Relaxed structures: Y5Si3

In Y5Si3, one Si atom in 12 was replaced by Pd or Pt. All runs used one cell of 32 atoms, in which the atoms and the lattice relaxed.

Y5Si3 (P63/mcm), relaxed in HSEsol:
{"group": "P6_3/mcm", "cell": {"a": 8.382, "c": 6.316}, "sites": [["Si", "6g", 0, 0.3946, 0.75], ["Y", "4d", "1/3", "2/3", 0], ["Y", "6g", 0, 0.2429, 0.25]]}

Pd substituting for Si in Y5Si3 (P63/mcm), 1 in 12, relaxed in r2SCAN:
{"group": "Amm2", "cell": {"a": 12.798, "b": 14.754, "c": 8.406}, "sites": [["Pd", "2b", 0.5, 0, 0.5987], ["Si", "2a", 0, 0, 0.6058], ["Si", "4c", 0.2555, 0, 0.3958], ["Si", "4d", 0, 0.1961, 0.197], ["Si", "4e", 0.5, 0.1953, 0.1972], ["Si", "8f", 0.2471, 0.1969, 0.8036], ["Y", "2a", 0, 0, 0.2435], ["Y", "2b", 0.5, 0, 0.2552], ["Y", "4c", 0.247, 0, 0.7506], ["Y", "4d", 0, 0.1225, 0.8772], ["Y", "4e", 0.5, 0.1212, 0.8752], ["Y", "8f", 0.1242, 0.1664, 0.4996], ["Y", "8f", 0.2494, 0.1215, 0.1216], ["Y", "8f", 0.3735, 0.1714, 0.5029]]}

Pd substituting for Si in Y5Si3 (P63/mcm), 1 in 12, relaxed in PBEsol:
{"group": "Amm2", "cell": {"a": 12.562, "b": 14.599, "c": 8.33}, "sites": [["Pd", "2b", 0.5, 0, 0.5983], ["Si", "2a", 0, 0, 0.6048], ["Si", "4c", 0.2547, 0, 0.3965], ["Si", "4d", 0, 0.1968, 0.1975], ["Si", "4e", 0.5, 0.1959, 0.1978], ["Si", "8f", 0.2472, 0.1975, 0.8032], ["Y", "2a", 0, 0, 0.2432], ["Y", "2b", 0.5, 0, 0.2518], ["Y", "4c", 0.2473, 0, 0.7515], ["Y", "4d", 0, 0.1225, 0.8772], ["Y", "4e", 0.5, 0.1215, 0.8756], ["Y", "8f", 0.1246, 0.1663, 0.4997], ["Y", "8f", 0.2499, 0.1215, 0.1217], ["Y", "8f", 0.3734, 0.1709, 0.5028]]}

Pd substituting for Si in Y5Si3 (P63/mcm), 1 in 12, relaxed in r2SCAN+SOC:
{"group": "Amm2", "cell": {"a": 12.799, "b": 14.754, "c": 8.406}, "sites": [["Pd", "2b", 0.5, 0, 0.5987], ["Si", "2a", 0, 0, 0.6058], ["Si", "4c", 0.2554, 0, 0.3958], ["Si", "4d", 0, 0.1961, 0.1971], ["Si", "4e", 0.5, 0.1953, 0.1971], ["Si", "8f", 0.2471, 0.1969, 0.8036], ["Y", "2a", 0, 0, 0.2436], ["Y", "2b", 0.5, 0, 0.2551], ["Y", "4c", 0.247, 0, 0.7505], ["Y", "4d", 0, 0.1225, 0.8773], ["Y", "4e", 0.5, 0.1212, 0.8751], ["Y", "8f", 0.1242, 0.1665, 0.4996], ["Y", "8f", 0.2494, 0.1215, 0.1216], ["Y", "8f", 0.3736, 0.1713, 0.5028]]}

Pd substituting for Si in Y5Si3 (P63/mcm), 1 in 12, relaxed in HSE06:
{"group": "Amm2", "cell": {"a": 12.769, "b": 14.744, "c": 8.385}, "sites": [["Pd", "2b", 0.5, 0, 0.5967], ["Si", "2a", 0, 0, 0.6054], ["Si", "4c", 0.2554, 0, 0.3967], ["Si", "4d", 0, 0.1963, 0.1975], ["Si", "4e", 0.5, 0.1956, 0.1977], ["Si", "8f", 0.2467, 0.1973, 0.8033], ["Y", "2a", 0, 0, 0.2432], ["Y", "2b", 0.5, 0, 0.2559], ["Y", "4c", 0.2466, 0, 0.7508], ["Y", "4d", 0, 0.1223, 0.8776], ["Y", "4e", 0.5, 0.1211, 0.876], ["Y", "8f", 0.1238, 0.1664, 0.4997], ["Y", "8f", 0.2491, 0.121, 0.121], ["Y", "8f", 0.3735, 0.172, 0.5025]]}

Pd substituting for Si in Y5Si3 (P63/mcm), 1 in 12, relaxed in HSEsol:
{"group": "Amm2", "cell": {"a": 12.635, "b": 14.642, "c": 8.329}, "sites": [["Pd", "2b", 0.5, 0, 0.5961], ["Si", "2a", 0, 0, 0.6053], ["Si", "4c", 0.2552, 0, 0.3969], ["Si", "4d", 0, 0.1965, 0.1978], ["Si", "4e", 0.5, 0.1957, 0.1976], ["Si", "8f", 0.2469, 0.1974, 0.8032], ["Y", "2a", 0, 0, 0.2431], ["Y", "2b", 0.5, 0, 0.2555], ["Y", "4c", 0.2465, 0, 0.7509], ["Y", "4d", 0, 0.1222, 0.8779], ["Y", "4e", 0.5, 0.1209, 0.8756], ["Y", "8f", 0.1239, 0.1665, 0.4999], ["Y", "8f", 0.2493, 0.121, 0.1209], ["Y", "8f", 0.3734, 0.1717, 0.5027]]}

Pt substituting for Si in Y5Si3 (P63/mcm), 1 in 12, relaxed in r2SCAN:
{"group": "Amm2", "cell": {"a": 12.809, "b": 14.726, "c": 8.407}, "sites": [["Pt", "2b", 0.5, 0, 0.6015], ["Si", "2a", 0, 0, 0.6047], ["Si", "4c", 0.2532, 0, 0.3949], ["Si", "4d", 0, 0.1963, 0.1967], ["Si", "4e", 0.5, 0.1954, 0.1975], ["Si", "8f", 0.2471, 0.1972, 0.8038], ["Y", "2a", 0, 0, 0.243], ["Y", "2b", 0.5, 0, 0.258], ["Y", "4c", 0.2493, 0, 0.7499], ["Y", "4d", 0, 0.1223, 0.8768], ["Y", "4e", 0.5, 0.1208, 0.8745], ["Y", "8f", 0.1241, 0.1665, 0.4992], ["Y", "8f", 0.2494, 0.1217, 0.1213], ["Y", "8f", 0.3742, 0.1695, 0.5037]]}

Pt substituting for Si in Y5Si3 (P63/mcm), 1 in 12, relaxed in PBEsol:
{"group": "Amm2", "cell": {"a": 12.567, "b": 14.583, "c": 8.33}, "sites": [["Pt", "2b", 0.5, 0, 0.6007], ["Si", "2a", 0, 0, 0.6039], ["Si", "4c", 0.253, 0, 0.3957], ["Si", "4d", 0, 0.1969, 0.1972], ["Si", "4e", 0.5, 0.196, 0.1979], ["Si", "8f", 0.2472, 0.1977, 0.8035], ["Y", "2a", 0, 0, 0.2426], ["Y", "2b", 0.5, 0, 0.255], ["Y", "4c", 0.2493, 0, 0.7506], ["Y", "4d", 0, 0.1224, 0.8768], ["Y", "4e", 0.5, 0.121, 0.8748], ["Y", "8f", 0.1245, 0.1664, 0.4995], ["Y", "8f", 0.2498, 0.1218, 0.1215], ["Y", "8f", 0.374, 0.1695, 0.5035]]}

Pt substituting for Si in Y5Si3 (P63/mcm), 1 in 12, relaxed in r2SCAN+SOC:
{"group": "Amm2", "cell": {"a": 12.816, "b": 14.708, "c": 8.411}, "sites": [["Pt", "2b", 0.5, 0, 0.602], ["Si", "2a", 0, 0, 0.6045], ["Si", "4c", 0.2524, 0, 0.3946], ["Si", "4d", 0, 0.1964, 0.1967], ["Si", "4e", 0.5, 0.1956, 0.1976], ["Si", "8f", 0.2473, 0.1973, 0.8038], ["Y", "2a", 0, 0, 0.2429], ["Y", "2b", 0.5, 0, 0.2574], ["Y", "4c", 0.2499, 0, 0.7503], ["Y", "4d", 0, 0.1222, 0.8768], ["Y", "4e", 0.5, 0.1206, 0.8745], ["Y", "8f", 0.1242, 0.1665, 0.4992], ["Y", "8f", 0.2494, 0.1218, 0.1213], ["Y", "8f", 0.3745, 0.1688, 0.5037]]}

Pt substituting for Si in Y5Si3 (P63/mcm), 1 in 12, relaxed in HSE06:
{"group": "Amm2", "cell": {"a": 12.787, "b": 14.714, "c": 8.382}, "sites": [["Pt", "2b", 0.5, 0, 0.6004], ["Si", "2a", 0, 0, 0.604], ["Si", "4c", 0.2533, 0, 0.3959], ["Si", "4d", 0, 0.1966, 0.1971], ["Si", "4e", 0.5, 0.1955, 0.1981], ["Si", "8f", 0.2466, 0.1977, 0.8034], ["Y", "2a", 0, 0, 0.2422], ["Y", "2b", 0.5, 0, 0.2603], ["Y", "4c", 0.2492, 0, 0.75], ["Y", "4d", 0, 0.1221, 0.877], ["Y", "4e", 0.5, 0.1205, 0.8746], ["Y", "8f", 0.1237, 0.1663, 0.4992], ["Y", "8f", 0.2491, 0.1212, 0.1208], ["Y", "8f", 0.3741, 0.1704, 0.5037]]}

Pt substituting for Si in Y5Si3 (P63/mcm), 1 in 12, relaxed in HSEsol:
{"group": "Amm2", "cell": {"a": 12.653, "b": 14.616, "c": 8.325}, "sites": [["Pt", "2b", 0.5, 0, 0.5998], ["Si", "2a", 0, 0, 0.6039], ["Si", "4c", 0.2533, 0, 0.3962], ["Si", "4d", 0, 0.1968, 0.1974], ["Si", "4e", 0.5, 0.1956, 0.198], ["Si", "8f", 0.2467, 0.1978, 0.8033], ["Y", "2a", 0, 0, 0.2421], ["Y", "2b", 0.5, 0, 0.2598], ["Y", "4c", 0.249, 0, 0.7501], ["Y", "4d", 0, 0.122, 0.8774], ["Y", "4e", 0.5, 0.1203, 0.8743], ["Y", "8f", 0.1238, 0.1664, 0.4993], ["Y", "8f", 0.2493, 0.1211, 0.1206], ["Y", "8f", 0.374, 0.1703, 0.5037]]}
